Relaxed structures from a DFT study of interstitial P in Y2O3 (Ia-3)

They can include metastable forms and reference structures, such as a clean host or a free molecule. Learned potentials proposed many of the starting structures, and made any amorphous part.

A periodic cell (O96PY64, charge +2, atomic moments summing to 0.6 μB), relaxed in r2SCAN:
161
Lattice="-10.6087 -10.6087 0 -10.6087 0 -10.6087 0 -10.6087 -10.6087" pbc="T T T"
O -12.092 -11.987 -20.194
O -14.861 -14.416 -19.865
O -17.264 -16.956 -19.764
Y -13.6 -15.913 -18.567
Y -12.942 -10.629 -18.608
Y -15.897 -13.246 -18.251
Y -10.567 -7.952 -18.229
O -17.255 -14.843 -17.421
O -14.538 -11.649 -17.407
O -16.854 -19.755 -17.348
O -14.889 -17.398 -17.295
O -11.698 -12.171 -17.33
O -9.165 -9.539 -17.307
O -19.588 -17.167 -17.124
O -14.406 -14.53 -16.983
O -12.116 -9.298 -16.985
Y -18.314 -18.739 -16.137
Y -10.636 -10.803 -16.041
Y -13.272 -18.231 -15.914
Y -15.867 -15.865 -15.908
Y -10.618 -15.92 -15.91
Y -18.509 -13.575 -15.915
Y -13.294 -12.943 -15.905
Y -15.918 -10.622 -15.909
P -10.303 -7.936 -15.139
O -14.466 -19.851 -14.866
O -17.346 -17.24 -14.89
O -12.109 -14.552 -14.868
O -9.105 -11.966 -14.87
O -14.416 -9.252 -14.874
O -11.656 -17.421 -14.543
O -19.833 -14.882 -14.462
O -16.951 -14.408 -14.526
O -14.875 -12.11 -14.526
O -11.991 -11.696 -14.453
O -6.843 -9.481 -14.495
O -11.502 -7.073 -14.492
O -14.528 -16.967 -14.415
O -9.225 -14.865 -14.419
O -10.229 -9.283 -14.301
Y -15.918 -18.556 -13.606
Y -10.621 -13.287 -13.597
Y -18.226 -15.915 -13.267
Y -12.916 -15.928 -13.26
Y -13.589 -10.632 -13.259
Y -2.991 -10.611 -13.262
Y -8.302 -10.646 -13.231
Y -12.941 -5.268 -13.218
Y -10.604 -18.574 -12.929
Y -15.911 -13.267 -12.905
Y -5.306 -13.259 -12.921
Y -10.645 -7.97 -12.425
O -11.986 -20.182 -12.105
O -9.221 -16.966 -12.123
O -14.535 -14.881 -12.097
O -17.29 -11.661 -12.093
O -6.695 -11.63 -12.145
O -11.657 -14.423 -11.982
O -20.168 -12.118 -11.978
O -9.569 -12.102 -11.988
O -12.035 -9.617 -11.97
O -14.875 -9.134 -11.986
O -4.266 -9.115 -11.998
O -6.353 -6.796 -11.992
O -9.227 -6.314 -12.025
O -11.653 -3.811 -11.988
O -12.097 -17.301 -11.66
O -17.415 -14.543 -11.651
O -6.783 -14.53 -11.655
O -3.823 -11.986 -11.657
O -14.41 -12 -11.649
O -9.09 -9.255 -11.591
O -12.155 -6.652 -11.59
Y -7.95 -18.233 -10.634
Y -15.904 -15.912 -10.612
Y -10.606 -15.931 -10.625
Y -13.267 -13.623 -10.607
Y -18.554 -12.919 -10.606
Y -7.952 -12.917 -10.618
Y -15.917 -10.629 -10.616
Y -5.302 -10.599 -10.619
Y -2.643 -8.301 -10.619
Y -7.904 -7.587 -10.561
Y -10.594 -5.238 -10.552
Y -13.26 -2.976 -10.608
Y -10.627 -10.683 -10.544
Y -13.323 -8.344 -10.549
O -9.134 -14.511 -9.62
O -17.403 -9.237 -9.57
O -6.786 -9.229 -9.561
O -14.418 -6.679 -9.566
O -3.805 -6.689 -9.565
O -12.118 -12.008 -9.537
O -9.102 -3.919 -9.543
O -9.55 -17.41 -9.263
O -6.347 -12.098 -9.255
O -14.863 -14.437 -9.221
O -16.948 -12.114 -9.222
O -11.647 -9.126 -9.211
O -1.03 -9.11 -9.222
O -9.574 -6.799 -9.227
O -11.975 -14.895 -9.101
O -9.223 -11.668 -9.104
O -14.536 -9.589 -9.104
O -3.927 -9.572 -9.134
O -6.674 -6.343 -9.102
O -11.989 -4.243 -9.109
O -9.23 -1.029 -9.091
Y -10.616 -13.257 -8.319
Y -5.303 -7.969 -8.312
Y -15.886 -7.946 -8.342
Y -10.6 -2.663 -8.312
Y -8.222 -15.841 -8.064
Y -18.197 -10.631 -7.969
Y -7.608 -10.607 -7.953
Y -2.985 -5.311 -7.967
Y -12.925 -10.623 -7.92
Y -8.292 -5.308 -7.928
Y -10.609 -7.965 -7.597
Y -5.296 -2.669 -7.607
O -14.539 -11.669 -6.767
O -9.225 -9.574 -6.793
O -11.995 -6.357 -6.798
O -6.669 -4.275 -6.78
O -9.512 -14.345 -6.722
O -11.656 -12.131 -6.67
O -6.336 -9.115 -6.681
O -4.263 -6.815 -6.696
O -1.351 -6.372 -6.735
O -9.56 -3.801 -6.674
O -6.783 -11.977 -6.363
O -12.104 -9.248 -6.328
O -9.112 -6.684 -6.338
O -3.793 -3.946 -6.347
O -6.799 -1.391 -6.347
Y -10.522 -15.749 -5.457
Y -2.745 -7.684 -5.397
Y -13.26 -12.936 -5.296
Y -10.596 -10.622 -5.299
Y -7.949 -8.305 -5.3
Y -5.29 -5.304 -5.298
Y -7.944 -3.013 -5.298
Y -5.314 -0.036 -5.29
O -9.103 -11.998 -4.254
O -6.761 -6.687 -4.263
O -1.467 -4.01 -4.273
O -9.559 -9.129 -3.93
O -6.328 -3.821 -3.925
O -4.263 -1.503 -3.921
O -11.985 -11.691 -3.803
O -6.675 -9.567 -3.804
O -3.826 -6.389 -3.841
Y -10.587 -13.263 -2.99
Y -5.294 -7.973 -2.995
Y -8.292 -10.612 -2.651
Y -7.606 -5.313 -2.657
O -3.909 -4.259 -1.527
O -6.326 -6.795 -1.394
O -9.11 -9.239 -1.052
Y -10.599 -10.602 -0.006
Y -5.292 -5.305 -0.018

A periodic cell (O96PY64, charge +4, atomic moments summing to 0.5 μB), relaxed in r2SCAN:
161
Lattice="-10.6087 -10.6087 0 -10.6087 0 -10.6087 0 -10.6087 -10.6087" pbc="T T T"
O -12.126 -11.982 -20.167
O -14.883 -14.435 -19.84
O -17.285 -16.954 -19.726
Y -13.624 -15.909 -18.561
Y -12.973 -10.608 -18.603
Y -15.936 -13.277 -18.233
Y -10.628 -7.931 -18.236
O -17.296 -14.873 -17.395
O -14.563 -11.669 -17.411
O -16.915 -19.713 -17.308
O -14.905 -17.386 -17.29
O -11.723 -12.185 -17.283
O -9.173 -9.522 -17.335
O -19.73 -17.293 -16.947
O -14.422 -14.533 -16.947
O -12.05 -9.304 -16.95
Y -10.515 -10.769 -16.24
Y -18.401 -18.809 -16.066
Y -13.36 -12.967 -15.953
Y -13.299 -18.228 -15.914
Y -15.92 -15.895 -15.901
Y -18.585 -13.592 -15.913
O -14.495 -19.834 -14.868
O -17.407 -17.27 -14.874
O -14.511 -9.213 -14.925
O -12.072 -14.444 -14.842
O -9.177 -12.03 -14.843
O -11.692 -17.378 -14.553
O -14.928 -12.126 -14.562
O -9.204 -14.996 -14.519
O -16.967 -14.406 -14.53
O -6.872 -9.52 -14.455
O -11.584 -6.798 -14.544
O -14.559 -16.952 -14.403
O -19.856 -14.873 -14.425
O -12.057 -11.37 -14.294
O -10.289 -9.611 -14.194
Y -15.925 -18.541 -13.587
Y -10.473 -13.539 -13.579
Y -18.209 -15.862 -13.264
Y -14.071 -10.592 -13.28
Y -3.008 -10.599 -13.264
P -11.191 -10.526 -13.349
Y -12.936 -5.271 -13.287
Y -12.946 -15.918 -13.249
Y -8.19 -10.694 -13.226
Y -10.624 -18.552 -12.937
Y -15.967 -13.297 -12.883
Y -5.277 -13.288 -12.931
Y -10.56 -7.664 -12.854
O -10.42 -11.483 -12.445
O -12.055 -9.64 -12.43
O -12.007 -20.157 -12.105
O -9.241 -16.95 -12.101
O -14.54 -14.849 -12.091
O -6.719 -11.684 -12.065
O -17.303 -11.631 -12.099
O -9.206 -6.242 -12.065
O -11.659 -14.42 -11.98
O -20.199 -12.093 -11.974
O -14.93 -9.076 -11.972
O -4.286 -9.106 -11.99
O -6.355 -6.767 -11.994
O -11.667 -3.829 -11.981
O -12.113 -17.275 -11.66
O -3.827 -11.985 -11.664
O -9.155 -9.198 -11.722
O -12.093 -6.739 -11.661
O -6.702 -14.57 -11.632
O -17.422 -14.515 -11.635
O -14.489 -11.975 -11.626
Y -10.635 -21.196 -10.616
Y -7.976 -18.22 -10.618
Y -15.907 -15.897 -10.595
Y -10.602 -15.914 -10.607
Y -13.259 -13.576 -10.61
Y -18.602 -12.904 -10.611
Y -15.984 -10.614 -10.556
Y -5.29 -10.594 -10.6
Y -13.366 -8.255 -10.572
Y -2.661 -8.278 -10.618
Y -7.926 -7.581 -10.601
Y -15.894 -5.33 -10.621
Y -10.624 -5.258 -10.557
Y -13.281 -2.988 -10.612
Y -7.803 -13.093 -10.507
Y -10.519 -10.5 -10.345
O -12.056 -11.917 -9.592
O -6.819 -9.225 -9.596
O -14.404 -6.692 -9.561
O -3.821 -6.667 -9.566
O -9.139 -3.917 -9.565
O -9.098 -14.556 -9.525
O -17.432 -9.226 -9.541
O -11.703 -9.052 -9.291
O -9.569 -17.409 -9.223
O -14.861 -14.396 -9.235
O -16.991 -12.1 -9.218
O -6.302 -12.087 -9.217
O -9.179 -11.695 -9.21
O -1.069 -9.11 -9.218
O -9.579 -6.809 -9.248
O -11.989 -14.838 -9.116
O -3.946 -9.551 -9.114
O -14.557 -9.549 -9.127
O -6.691 -6.339 -9.12
O -12.012 -4.264 -9.113
O -9.267 -1.018 -9.063
Y -10.617 -13.278 -8.298
Y -15.922 -7.934 -8.306
Y -5.308 -7.934 -8.303
Y -10.632 -2.679 -8.33
Y -18.212 -10.628 -7.972
Y -7.607 -10.594 -7.974
Y -8.307 -5.304 -7.963
Y -2.995 -5.299 -7.962
Y -8.293 -15.921 -7.948
Y -12.966 -10.607 -7.939
Y -10.638 -7.927 -7.609
Y -5.314 -2.67 -7.619
O -9.272 -9.577 -6.864
O -14.57 -11.643 -6.8
O -12.028 -6.351 -6.81
O -1.385 -6.37 -6.801
O -6.688 -4.271 -6.803
O -9.571 -14.41 -6.688
O -11.683 -12.101 -6.71
O -6.388 -9.107 -6.712
O -4.245 -6.815 -6.682
O -9.578 -3.792 -6.7
O -6.832 -11.985 -6.381
O -12.14 -9.228 -6.373
O -9.155 -6.682 -6.375
O -3.821 -3.924 -6.358
O -6.832 -1.374 -6.335
Y -5.381 -10.593 -5.381
Y -10.645 -5.321 -5.363
Y -10.62 -15.871 -5.332
Y -13.272 -12.918 -5.308
Y -10.63 -10.612 -5.317
Y -7.995 -8.289 -5.317
Y -2.643 -7.637 -5.317
Y -5.295 -5.309 -5.319
Y -7.935 -3.04 -5.325
Y -5.309 -0.031 -5.306
O -9.14 -11.983 -4.262
O -6.814 -6.674 -4.281
O -1.512 -3.924 -4.265
O -9.593 -9.11 -3.953
O -6.339 -3.818 -3.927
O -4.286 -1.485 -3.934
O -12.009 -11.649 -3.823
O -6.702 -9.566 -3.829
O -3.902 -6.359 -3.833
Y -10.624 -13.25 -2.989
Y -5.371 -7.897 -3.043
Y -8.324 -10.598 -2.659
Y -7.614 -5.295 -2.634
O -3.909 -4.273 -1.504
O -6.359 -6.8 -1.387
O -9.137 -9.22 -1.052

A periodic cell (O48PY32, charge -1), relaxed in r2SCAN:
81
Lattice="0 0 -10.6087 0 10.6087 0 10.6087 0 0" pbc="T T T"
Y 10.536 0.022 -10.566
Y 7.986 2.391 -10.562
Y 2.613 8.287 -10.516
O 3.775 1.465 -9.562
O 6.775 3.999 -9.576
O 9.041 9.263 -9.562
O 1.435 6.672 -9.519
O 1.035 3.836 -9.253
O 6.329 6.851 -9.279
O 9.573 1.517 -9.204
O 9.189 6.405 -9.165
O 4.257 9.208 -9.245
O 6.64 1.108 -9.126
O 3.902 4.318 -9.143
O 1.331 9.587 -9.068
Y 5.286 2.708 -8.319
Y 10.562 7.979 -8.292
Y 2.985 0.052 -7.986
Y 8.255 0.055 -7.986
Y 2.298 5.333 -7.952
Y 7.603 5.364 -8.002
Y 5.28 8.011 -7.686
Y 0.024 2.68 -7.624
O 9.273 4.339 -6.86
O 6.692 9.564 -6.851
O 1.379 1.089 -6.774
O 3.903 6.415 -6.836
O 6.34 3.875 -6.725
O 1.038 6.849 -6.673
O 9.543 9.176 -6.711
O 4.25 1.531 -6.641
O 3.811 9.262 -6.477
O 9.109 1.448 -6.405
O 6.789 6.723 -6.406
O 1.53 3.939 -6.322
Y 7.992 3.091 -5.374
Y 5.28 5.382 -5.373
Y 5.367 10.571 -5.391
Y 10.535 0.046 -5.325
Y 2.655 2.339 -5.273
Y 0.034 5.346 -5.31
Y 2.66 7.756 -5.28
Y 7.968 8.31 -5.339
O 6.949 1.494 -4.344
O 3.862 3.942 -4.281
O 9.11 6.693 -4.294
O 1.258 9.188 -4.32
O 4.231 6.809 -3.966
O 6.464 9.091 -3.99
O 1.056 1.483 -3.908
O 9.588 3.852 -3.943
O 6.738 4.422 -3.913
O 1.365 6.383 -3.811
O 9.191 9.619 -3.809
O 3.839 9.833 -3.804
P 4.339 0.659 -3.054
Y 5.506 2.89 -2.985
Y 10.513 7.951 -3.023
Y 7.547 0.097 -2.694
Y 2.992 5.345 -2.679
Y 8.29 5.37 -2.654
Y 1.984 10.455 -2.565
Y 5.143 8.139 -2.405
Y 10.576 2.672 -2.302
O 6.627 6.421 -1.554
O 9.229 1.056 -1.492
O 1.362 4.29 -1.522
O 4.278 3.902 -1.406
O 9.5 6.818 -1.386
O 6.508 1.755 -1.34
O 0.882 9.034 -1.293
O 3.713 9.47 -1.281
O 9.115 3.977 -1.058
O 3.747 6.702 -1.061
O 6.689 9.331 -1.084
O 1.385 1.399 -0.973
Y 5.182 0.154 -0.173
Y 2.642 3.032 -0.063
Y 7.875 7.694 -0.064
Y 10.589 5.348 -0.01
Y 5.274 5.383 -0.042

A periodic cell (O48PY32, charge +3), relaxed in r2SCAN:
81
Lattice="0 0 -10.6087 0 10.6087 0 10.6087 0 0" pbc="T T T"
Y 5.253 -0.001 -10.597
Y 10.606 0.05 -10.556
Y 7.911 2.29 -10.594
Y 2.696 2.963 -10.555
Y 2.612 8.261 -10.594
Y 5.335 5.29 -10.541
Y 7.833 7.676 -10.486
Y 10.501 5.167 -10.249
O 3.765 1.377 -9.566
O 6.815 3.93 -9.552
O 9.124 9.229 -9.566
O 1.445 6.622 -9.467
O 9.524 1.511 -9.229
O 1.088 3.726 -9.187
O 6.315 6.831 -9.198
O 4.22 9.1 -9.228
O 6.645 1.032 -9.119
O 3.929 4.268 -9.088
O 9.159 6.401 -9.11
O 1.36 9.545 -9.108
Y 5.28 2.629 -8.29
Y -0.001 7.978 -8.247
Y 2.97 10.596 -7.954
Y 8.249 10.584 -7.968
Y 2.318 5.282 -7.873
Y 7.545 5.306 -7.923
Y 10.579 2.589 -7.594
Y 5.254 7.973 -7.591
O 9.19 4.253 -6.871
O 1.359 1.031 -6.807
O 3.887 6.369 -6.764
O 6.64 9.551 -6.787
O 4.237 1.475 -6.682
O 6.273 3.839 -6.716
O 9.526 9.098 -6.67
O 0.991 6.761 -6.545
O 9.07 1.341 -6.394
O 1.413 3.917 -6.292
O 6.776 6.679 -6.32
O 3.745 9.208 -6.331
Y 10.573 0.025 -5.362
Y 7.813 2.873 -5.399
Y 10.44 5.2 -5.369
Y 2.63 2.299 -5.305
Y 5.28 5.296 -5.339
Y 2.655 7.641 -5.301
Y 7.912 8.302 -5.298
Y 5.248 10.581 -5.297
O 6.705 1.349 -4.265
O 3.791 3.922 -4.262
O 9.138 6.694 -4.151
O 1.444 9.214 -4.245
O 9.323 3.565 -4.06
O 1.014 1.468 -3.945
O 4.268 6.826 -3.919
O 6.325 9.114 -3.909
O 3.879 1.03 -3.812
O 6.582 4.245 -3.812
O 9.161 9.668 -3.845
O 1.409 6.357 -3.397
Y 5.263 2.595 -3.003
Y 10.545 8.253 -3.019
Y 8.201 5.164 -2.731
Y 2.299 0.045 -2.624
Y 7.536 0.025 -2.649
Y 3.341 5.322 -2.614
P 0.428 5.433 -2.509
Y 10.447 2.527 -2.409
Y 5.333 8.001 -2.273
O 9.185 1.007 -1.487
O 1.396 4.598 -1.525
O 10.296 6.478 -1.534
O 3.882 9.551 -1.478
O 6.305 1.494 -1.371
O 6.836 6.375 -1.443
O 0.983 9.197 -1.36
O 4.276 3.798 -1.335
O 1.437 1.509 -1.085
O 9.154 3.923 -1.043
O 3.924 6.699 -0.987
O 6.77 9.246 -1.006

A periodic cell (O48PY32, atomic moments summing to 0.7 μB), relaxed in r2SCAN:
81
Lattice="0 0 -10.6087 0 10.6087 0 10.6087 0 0" pbc="T T T"
Y 5.3 0.065 -10.578
Y 5.289 5.261 -10.581
Y 7.986 7.611 -10.576
Y 2.608 8.318 -10.582
O 3.823 1.425 -9.589
O 6.764 3.898 -9.591
O 1.484 6.69 -9.55
O 9.107 9.241 -9.545
O 6.322 6.802 -9.278
O 4.269 9.128 -9.279
O 9.553 1.498 -9.23
O 1.034 3.823 -9.232
O 6.679 1.063 -9.094
O 3.909 4.259 -9.098
O 9.252 6.35 -9.138
O 1.339 9.578 -9.141
Y 5.294 2.66 -8.282
Y 10.599 7.966 -8.302
Y 2.927 0.058 -8.02
Y 7.662 5.263 -8.021
Y 8.282 0.009 -7.941
Y 2.307 5.311 -7.946
Y 10.598 2.66 -7.618
Y 5.294 7.964 -7.634
O 1.348 1.073 -6.802
O 9.239 4.247 -6.801
O 3.937 6.356 -6.796
O 6.649 9.573 -6.787
O 4.222 1.522 -6.688
O 6.368 3.795 -6.691
O 1.019 6.804 -6.688
O 9.567 9.123 -6.684
O 3.625 9.295 -6.552
O 6.964 6.632 -6.549
O 9.105 1.377 -6.348
O 1.483 3.944 -6.35
Y 5.394 5.309 -5.355
Y 2.595 7.685 -5.358
Y 5.192 0.003 -5.344
Y 10.595 0.018 -5.298
Y 2.629 2.335 -5.305
Y 7.959 2.983 -5.304
Y 10.599 5.302 -5.299
Y 7.983 8.246 -5.349
P 5.281 7.954 -4.472
O 6.76 1.39 -4.283
O 3.826 3.928 -4.283
O 9.116 6.684 -4.259
O 1.47 9.246 -4.263
O 1.034 1.505 -3.919
O 9.554 3.815 -3.919
O 4.117 6.684 -3.922
O 6.466 9.238 -3.893
O 3.9 1.054 -3.817
O 6.688 4.269 -3.822
O 1.35 6.352 -3.819
O 9.237 9.577 -3.816
Y 5.295 2.662 -3.021
Y 10.6 7.964 -2.995
Y 7.636 0.061 -2.654
Y 2.953 5.263 -2.657
Y 8.284 5.323 -2.652
Y 2.305 10.605 -2.653
Y 10.598 2.66 -2.312
Y 5.305 7.976 -1.93
O 9.23 1.068 -1.495
O 1.36 4.254 -1.499
O 6.355 1.522 -1.385
O 4.233 3.803 -1.387
O 6.696 6.32 -1.419
O 9.564 6.806 -1.378
O 1.026 9.126 -1.379
O 3.898 9.617 -1.419
O 1.481 1.381 -1.036
O 9.11 3.941 -1.034
O 3.771 6.663 -0.999
O 6.827 9.274 -0.984
Y 10.58 0.007 -0.011
Y 7.955 2.318 0.001
Y 2.634 3.005 -0.001
Y 0.01 5.316 -0.014

A periodic cell (O48PY32, charge +5), relaxed in HSE06:
81
Lattice="0 0 -10.6087 0 10.6087 0 10.6087 0 0" pbc="T T T"
Y 5.306 0.042 -10.557
Y 7.89 2.393 -10.568
Y 0.034 5.337 -10.546
Y 2.872 8.203 -10.44
Y 0.13 0.159 -10.333
O 3.824 1.4 -9.574
O 6.848 3.951 -9.576
O 1.525 6.709 -9.566
O 9.205 9.324 -9.577
O 9.546 1.58 -9.27
O 1.087 3.821 -9.237
O 6.4 6.824 -9.25
O 4.336 9.132 -9.2
O 1.468 9.565 -9.175
O 6.696 1.081 -9.14
O 3.976 4.294 -9.136
O 9.255 6.398 -9.133
Y 5.352 2.717 -8.323
Y 0.021 7.931 -8.327
Y 3.08 0.023 -7.973
Y 8.265 0.023 -7.973
Y 2.362 5.326 -7.972
Y 7.656 5.326 -7.973
Y 0.02 2.722 -7.619
Y 5.351 7.936 -7.621
O 1.468 1.09 -6.772
O 9.255 4.255 -6.811
O 3.975 6.359 -6.809
O 6.695 9.574 -6.806
O 4.334 1.522 -6.745
O 6.399 3.83 -6.695
O 1.087 6.832 -6.707
O 9.545 9.073 -6.679
O 9.206 1.33 -6.37
O 1.525 3.944 -6.378
O 6.847 6.703 -6.369
O 3.822 9.254 -6.372
Y 0.13 10.492 -5.616
Y 2.871 2.448 -5.503
Y 5.304 0.003 -5.389
Y 0.033 5.316 -5.399
Y 7.89 8.263 -5.379
Y 7.995 2.985 -5.322
Y 5.372 5.332 -5.327
Y 2.723 7.603 -5.335
O 6.712 1.402 -4.293
O 3.88 3.964 -4.304
O 9.163 6.77 -4.266
O 1.497 9.209 -4.218
O 6.341 9.129 -3.956
O 3.804 1.138 -3.894
O 9.661 3.853 -3.947
O 1.443 6.271 -3.869
O 4.307 6.803 -3.932
O 6.751 4.27 -3.833
O 0.379 0.981 -3.551
O 9.277 9.782 -3.607
Y 0.085 7.695 -3.076
Y 5.316 2.75 -3.032
Y 2.483 0.022 -2.667
Y 7.253 0.023 -2.669
P 10.155 0.027 -2.675
Y 3.086 5.327 -2.667
Y 8.302 5.328 -2.668
Y 0.084 2.96 -2.26
Y 5.316 7.904 -2.306
O 9.275 0.888 -1.75
O 0.365 9.678 -1.791
O 1.444 4.383 -1.466
O 6.751 6.385 -1.504
O 6.341 1.525 -1.381
O 4.308 3.85 -1.403
O 9.663 6.802 -1.388
O 3.803 9.514 -1.44
O 1.498 1.443 -1.118
O 9.163 3.887 -1.069
O 3.881 6.689 -1.031
O 6.715 9.252 -1.045
Y 2.723 3.051 0
Y 5.373 5.321 -0.009
Y 7.995 7.668 -0.015

A periodic cell (O48PY32, charge +4, net moment 1 μB), relaxed in HSE06:
81
Lattice="0 0 -10.6087 0 10.6087 0 10.6087 0 0" pbc="T T T"
Y 5.308 0.022 -10.552
Y 7.905 2.391 -10.574
Y 2.726 3.039 -10.606
Y 0.062 5.367 -10.56
Y 2.844 8.146 -10.501
Y 0.129 0.117 -10.36
O 3.834 1.398 -9.568
O 6.867 3.941 -9.561
O 9.203 9.305 -9.574
O 1.551 6.688 -9.521
O 9.563 1.559 -9.291
O 1.094 3.82 -9.238
O 6.413 6.812 -9.234
O 4.337 9.144 -9.203
O 1.459 9.563 -9.162
O 6.712 1.085 -9.134
O 3.987 4.277 -9.126
O 9.273 6.39 -9.121
Y 5.36 2.705 -8.314
Y 0.038 7.927 -8.323
Y 3.079 0.004 -7.99
Y 8.269 0.014 -7.978
Y 2.374 5.314 -7.958
Y 7.663 5.326 -7.962
Y 0.02 2.718 -7.627
Y 5.341 7.936 -7.631
O 1.465 1.089 -6.784
O 9.25 4.246 -6.808
O 3.982 6.351 -6.795
O 6.692 9.57 -6.805
O 4.327 1.519 -6.736
O 6.399 3.83 -6.686
O 1.089 6.827 -6.705
O 9.541 9.064 -6.69
O 9.197 1.329 -6.383
O 1.514 3.933 -6.374
O 6.853 6.702 -6.353
O 3.816 9.245 -6.374
Y 0.135 10.48 -5.634
Y 2.854 2.433 -5.487
Y 0.023 5.335 -5.386
Y 7.909 8.261 -5.358
Y 5.288 10.6 -5.387
Y 7.991 2.982 -5.315
Y 5.371 5.331 -5.312
Y 2.717 7.592 -5.332
O 6.677 1.411 -4.302
O 3.865 3.966 -4.297
O 9.19 6.783 -4.24
O 1.472 9.203 -4.245
O 6.338 9.126 -3.959
O 3.766 1.109 -3.882
O 9.653 3.857 -3.944
O 1.454 6.237 -3.912
O 4.318 6.812 -3.923
O 6.743 4.265 -3.822
O 9.213 9.875 -3.692
O 0.369 1.024 -3.597
Y 5.285 2.752 -3.026
Y 0.183 7.694 -2.977
Y 7.218 0.037 -2.671
P 10.086 0.104 -2.748
Y 8.314 5.344 -2.668
Y 3.075 5.374 -2.639
Y 2.462 10.552 -2.632
Y 0.093 2.971 -2.26
Y 5.339 7.908 -2.292
O 9.219 0.986 -1.83
O 0.246 9.752 -1.849
O 1.457 4.377 -1.458
O 6.757 6.372 -1.495
O 3.925 9.563 -1.451
O 6.333 1.545 -1.374
O 4.302 3.855 -1.394
O 9.61 6.784 -1.376
O 1.496 1.429 -1.113
O 9.18 3.897 -1.061
O 3.958 6.679 -1.002
O 6.762 9.253 -1.038
Y 5.392 5.309 0
Y 8.002 7.655 -0.011

A periodic cell (O48PY32, charge +3), relaxed in HSE06:
81
Lattice="0 0 -10.6087 0 10.6087 0 10.6087 0 0" pbc="T T T"
Y 5.364 0.002 -10.594
Y 5.297 5.31 -10.606
Y 7.865 7.513 -10.58
Y 2.726 3.096 -10.482
P 0.986 0.987 -9.627
O 3.968 1.429 -9.589
O 6.809 3.945 -9.582
O 1.466 6.862 -9.518
O 9.032 9.128 -9.516
O 10.01 1.207 -9.434
O 1.18 10.011 -9.407
O 1.025 3.967 -9.186
O 6.301 6.777 -9.207
O 4.183 9.171 -9.209
O 6.861 1.096 -9.148
O 3.93 4.29 -9.087
O 9.224 6.333 -9.097
Y 5.383 2.687 -8.299
Y 10.512 7.886 -8.249
Y 3.096 0.133 -7.889
Y 7.612 5.307 -7.925
Y 2.314 5.383 -7.928
Y 8.312 10.556 -7.902
Y 5.296 7.97 -7.605
Y 0.132 2.726 -7.518
O 9.263 4.258 -6.792
O 3.935 6.38 -6.778
O 6.706 9.579 -6.806
O 4.29 1.528 -6.684
O 6.38 3.838 -6.68
O 1.032 6.809 -6.67
O 1.428 1.026 -6.647
O 9.581 9.127 -6.63
O 9.171 1.406 -6.431
O 3.821 9.263 -6.357
O 1.527 3.93 -6.325
O 6.8 6.708 -6.343
Y 5.309 0.008 -5.318
Y 7.969 3.009 -5.319
Y 0.008 5.297 -5.305
Y 5.318 5.318 -5.296
Y 2.69 7.611 -5.308
Y 7.946 8.287 -5.288
Y 0.002 0.02 -5.25
Y 2.686 2.315 -5.231
O 6.776 1.408 -4.314
O 9.122 6.668 -4.276
O 1.518 9.224 -4.282
O 3.837 3.935 -4.235
O 9.579 3.809 -3.909
O 4.272 6.799 -3.907
O 6.338 9.122 -3.947
O 3.945 1.033 -3.806
O 1.096 1.466 -3.752
O 6.707 4.272 -3.815
O 1.407 6.301 -3.838
O 9.256 9.57 -3.692
Y 0.035 7.865 -3.102
Y 5.306 2.69 -3.003
Y 7.512 0.035 -2.75
Y 8.287 5.326 -2.668
Y 2.365 10.512 -2.728
Y 3.009 5.296 -2.645
Y 10.556 2.712 -2.301
Y 5.325 7.946 -2.327
O 9.127 1.098 -1.582
O 6.667 6.339 -1.493
O 1.097 9.033 -1.487
O 3.984 9.582 -1.488
O 6.332 1.518 -1.39
O 4.258 3.822 -1.351
O 1.405 4.183 -1.443
O 9.57 6.923 -1.358
O 9.126 3.984 -1.033
O 3.808 6.706 -1.035
O 6.922 9.256 -1.044
O 1.207 1.181 -0.603
Y 10.023 10.024 -0.591
Y 7.885 2.365 -0.102
Y 2.712 8.313 -0.058
Y 0.019 5.365 -0.003

A periodic cell (O48PY32, charge +2, net moment 1 μB), relaxed in HSE06:
81
Lattice="0 0 -10.6087 0 10.6087 0 10.6087 0 0" pbc="T T T"
Y 7.908 2.26 -10.554
Y 2.711 3.008 -10.583
Y 0.02 5.349 -10.564
Y 7.953 7.614 -10.605
Y 10.602 10.538 -10.545
O 3.831 1.373 -9.561
O 6.803 3.917 -9.559
O 1.488 6.709 -9.585
O 9.116 9.204 -9.55
O 1.051 3.803 -9.256
O 9.585 1.48 -9.196
O 6.37 6.779 -9.242
O 4.267 9.108 -9.242
O 6.684 1.014 -9.125
O 3.959 4.259 -9.144
O 9.242 6.339 -9.098
O 1.388 9.56 -9.081
Y 5.333 2.646 -8.353
Y 0.003 7.948 -8.33
Y 7.628 5.296 -7.967
Y 2.396 5.364 -8.029
Y 3.028 10.584 -7.964
Y 8.271 10.572 -7.96
Y 0.04 2.645 -7.598
Y 5.33 7.951 -7.633
O 3.975 6.362 -6.789
O 6.68 9.543 -6.767
O 1.451 1.061 -6.687
O 4.367 1.466 -6.734
O 6.333 3.801 -6.699
O 9.254 4.227 -6.729
O 1.098 6.874 -6.707
O 9.519 9.023 -6.704
O 1.632 4.041 -6.498
O 9.096 1.293 -6.355
O 6.827 6.666 -6.373
O 3.833 9.226 -6.362
Y 2.911 2.464 -5.51
Y 7.845 2.915 -5.401
Y 0.087 5.465 -5.448
Y 10.587 10.396 -5.424
Y 5.366 5.348 -5.292
Y 2.723 7.624 -5.298
Y 7.926 8.255 -5.285
Y 5.297 10.56 -5.291
P 0.3 2.648 -4.551
O 6.751 1.349 -4.259
O 3.918 3.963 -4.28
O 9.143 6.578 -4.263
O 1.511 9.241 -4.248
O 3.779 1.119 -3.872
O 9.725 3.514 -3.896
O 1.397 6.345 -3.855
O 4.286 6.792 -3.916
O 6.344 9.104 -3.912
O 6.797 4.207 -3.835
O 9.228 9.472 -3.836
O 0.369 1.311 -3.704
Y 5.314 2.643 -2.992
Y 0.012 7.926 -2.98
Y 3.002 5.285 -2.662
Y 8.278 5.332 -2.598
Y 2.317 10.557 -2.611
Y 7.633 10.586 -2.649
Y 5.309 7.95 -2.301
Y 10.581 2.626 -1.833
O 6.703 6.339 -1.514
O 3.913 9.568 -1.519
O 9.186 0.987 -1.353
O 6.339 1.47 -1.385
O 4.277 3.816 -1.395
O 1.392 4.277 -1.43
O 9.559 6.79 -1.372
O 1.053 9.097 -1.366
O 1.519 1.343 -0.994
O 9.078 3.94 -0.992
O 3.823 6.677 -1.05
O 6.793 9.216 -1.048
Y 5.325 5.303 -0.016
Y 2.672 8.29 -0.002
Y 5.303 10.594 -0.014
